Relaxed structures: MgMoN2

In MgMoN2, one Mg atom in 8 was replaced by Cr, Ru or Pd. All runs used one cell of 32 atoms, in which the atoms and the lattice relaxed.

Cr substituting for Mg in MgMoN2 (P63/mmc), 1 in 8, spin-polarized, relaxed in r2SCAN (our DFT code):
{"group": "P-3m1", "cell": {"a": 5.824, "c": 10.515}, "sites": [["Cr", "1a", 0, 0, 0], ["Mg", "1b", 0, 0, 0.5], ["Mg", "3e", 0, 0.5, 0], ["Mg", "3f", 0, 0.5, 0.5], ["Mo", "2d", "1/3", "2/3", 0.7499], ["Mo", "6i", 0.1667, 0.3334, 0.2498], ["N", "2d", "1/3", "2/3", 0.1268], ["N", "2d", "1/3", "2/3", 0.3724], ["N", "6i", 0.1651, 0.3302, 0.8737], ["N", "6i", 0.1667, 0.3334, 0.6276]]}

Cr substituting for Mg in MgMoN2 (P63/mmc), 1 in 8, spin-polarized, relaxed in PBEsol (VASP):
{"group": "P-3m1", "cell": {"a": 5.8, "c": 10.484}, "sites": [["Cr", "1a", 0, 0, 0], ["Mg", "1b", 0, 0, 0.5], ["Mg", "3e", 0, 0.5, 0], ["Mg", "3f", 0, 0.5, 0.5], ["Mo", "2d", "1/3", "2/3", 0.7504], ["Mo", "6i", 0.1666, 0.3332, 0.2495], ["N", "2d", "1/3", "2/3", 0.127], ["N", "2d", "1/3", "2/3", 0.3717], ["N", "6i", 0.1648, 0.3295, 0.8736], ["N", "6i", 0.1667, 0.3335, 0.6282]]}

Cr substituting for Mg in MgMoN2 (P63/mmc), 1 in 8, spin-polarized, relaxed in r2SCAN+rVV10 (our DFT code):
{"group": "P-3m1", "cell": {"a": 5.813, "c": 10.493}, "sites": [["Cr", "1a", 0, 0, 0], ["Mg", "1b", 0, 0, 0.5], ["Mg", "3e", 0, 0.5, 0], ["Mg", "3f", 0, 0.5, 0.5], ["Mo", "2d", "1/3", "2/3", 0.7499], ["Mo", "6i", 0.1667, 0.3334, 0.2498], ["N", "2d", "1/3", "2/3", 0.1266], ["N", "2d", "1/3", "2/3", 0.3726], ["N", "6i", 0.1651, 0.3302, 0.874], ["N", "6i", 0.1667, 0.3334, 0.6274]]}

Ru substituting for Mg in MgMoN2 (P63/mmc), 1 in 8, relaxed in r2SCAN (our DFT code):
{"group": "P-3m1", "cell": {"a": 5.808, "c": 10.631}, "sites": [["Mg", "1b", 0, 0, 0.5], ["Mg", "3e", 0, 0.5, 0], ["Mg", "3f", 0, 0.5, 0.5], ["Mo", "2d", "1/3", "2/3", 0.7493], ["Mo", "6i", 0.1671, 0.3343, 0.2525], ["N", "2d", "1/3", "2/3", 0.1271], ["N", "2d", "1/3", "2/3", 0.3734], ["N", "6i", 0.1648, 0.3297, 0.8679], ["N", "6i", 0.1673, 0.3346, 0.6263], ["Ru", "1a", 0, 0, 0]]}

Ru substituting for Mg in MgMoN2 (P63/mmc), 1 in 8, relaxed in PBEsol (VASP):
{"group": "P-3m1", "cell": {"a": 5.784, "c": 10.602}, "sites": [["Mg", "1b", 0, 0, 0.5], ["Mg", "3e", 0, 0.5, 0], ["Mg", "3f", 0, 0.5, 0.5], ["Mo", "2d", "1/3", "2/3", 0.7504], ["Mo", "6i", 0.1671, 0.3343, 0.2524], ["N", "2d", "1/3", "2/3", 0.1274], ["N", "2d", "1/3", "2/3", 0.3729], ["N", "6i", 0.1638, 0.3276, 0.868], ["N", "6i", 0.1675, 0.3349, 0.627], ["Ru", "1a", 0, 0, 0]]}

Ru substituting for Mg in MgMoN2 (P63/mmc), 1 in 8, relaxed in r2SCAN+rVV10 (our DFT code):
{"group": "P-3m1", "cell": {"a": 5.797, "c": 10.61}, "sites": [["Mg", "1b", 0, 0, 0.5], ["Mg", "3e", 0, 0.5, 0], ["Mg", "3f", 0, 0.5, 0.5], ["Mo", "2d", "1/3", "2/3", 0.7493], ["Mo", "6i", 0.1672, 0.3343, 0.2525], ["N", "2d", "1/3", "2/3", 0.1268], ["N", "2d", "1/3", "2/3", 0.3736], ["N", "6i", 0.1649, 0.3299, 0.8681], ["N", "6i", 0.1673, 0.3346, 0.6261], ["Ru", "1a", 0, 0, 0]]}

Pd substituting for Mg in MgMoN2 (P63/mmc), 1 in 8, relaxed in r2SCAN (our DFT code):
{"group": "P-3m1", "cell": {"a": 5.833, "c": 10.624}, "sites": [["Mg", "1b", 0, 0, 0.5], ["Mg", "3e", 0, 0.5, 0], ["Mg", "3f", 0, 0.5, 0.5], ["Mo", "2d", "1/3", "2/3", 0.746], ["Mo", "6i", 0.1669, 0.3338, 0.2523], ["N", "2d", "1/3", "2/3", 0.1276], ["N", "2d", "1/3", "2/3", 0.3728], ["N", "6i", 0.1664, 0.3329, 0.6259], ["N", "6i", 0.1693, 0.3386, 0.8657], ["Pd", "1a", 0, 0, 0]]}

Pd substituting for Mg in MgMoN2 (P63/mmc), 1 in 8, relaxed in PBEsol (VASP):
{"group": "P-3m1", "cell": {"a": 5.81, "c": 10.597}, "sites": [["Mg", "1b", 0, 0, 0.5], ["Mg", "3e", 0, 0.5, 0], ["Mg", "3f", 0, 0.5, 0.5], ["Mo", "2d", "1/3", "2/3", 0.7463], ["Mo", "6i", 0.1669, 0.3337, 0.2522], ["N", "2d", "1/3", "2/3", 0.1282], ["N", "2d", "1/3", "2/3", 0.3723], ["N", "6i", 0.1664, 0.3328, 0.6266], ["N", "6i", 0.1688, 0.3376, 0.8657], ["Pd", "1a", 0, 0, 0]]}

Pd substituting for Mg in MgMoN2 (P63/mmc), 1 in 8, relaxed in r2SCAN+rVV10 (our DFT code):
{"group": "P-3m1", "cell": {"a": 5.822, "c": 10.601}, "sites": [["Mg", "1b", 0, 0, 0.5], ["Mg", "3e", 0, 0.5, 0], ["Mg", "3f", 0, 0.5, 0.5], ["Mo", "2d", "1/3", "2/3", 0.7461], ["Mo", "6i", 0.1669, 0.3338, 0.2522], ["N", "2d", "1/3", "2/3", 0.1274], ["N", "2d", "1/3", "2/3", 0.373], ["N", "6i", 0.1664, 0.3329, 0.6258], ["N", "6i", 0.1693, 0.3386, 0.8661], ["Pd", "1a", 0, 0, 0]]}
